Relaxed structures: K2NaNbO4

In K2NaNbO4, every Na atom was replaced by Li, Rb, Ag or Cs. Each began in the structure of K2NaNbO4, and the atoms and the lattice relaxed within its symmetry.

K2AgNbO4 (I-4), held on the lattice of K2NaNbO4, relaxed in PBEsol:
{"group": "I-4", "cell": {"a": 5.717, "c": 9.267}, "sites": [["Ag", "2b", 0, 0, 0.5], ["K", "2a", 0, 0, 0], ["K", "2d", 0, 0.5, 0.75], ["Nb", "2c", 0, 0.5, 0.25], ["O", "8g", 0.1686, 0.2895, 0.3617]]}
